Relaxed structures: SnO2

In SnO2, every Sn atom was replaced by V, Ge, Nb or Hf. Each began in the structure of SnO2, and the atoms and the lattice relaxed within its symmetry.

VO2 (P42/mnm), held on the lattice of SnO2, spin-polarized, relaxed in PBEsol (GPAW):
{"group": "P4_2/mnm", "cell": {"a": 4.762, "c": 3.206}, "sites": [["O", "4f", 0.1874, 0.8126, 0.5], ["V", "2a", 0, 0, 0]]}
